Relaxed structures: InGaN2

In InGaN2, every Ga atom was replaced by Al or Sc. Each began in the structure of InGaN2, and the atoms and the lattice relaxed within its symmetry.

InAlN2 (P3m1), held on the lattice of InGaN2, relaxed in PBEsol (VASP):
{"group": "P3m1", "cell": {"a": 3.354, "c": 5.5}, "sites": [["Al", "1a", 0, 0, 0.5022], ["In", "1c", "2/3", "1/3", 0.0008], ["N", "1a", 0, 0, 0.8451], ["N", "1c", "2/3", "1/3", 0.4018]]}
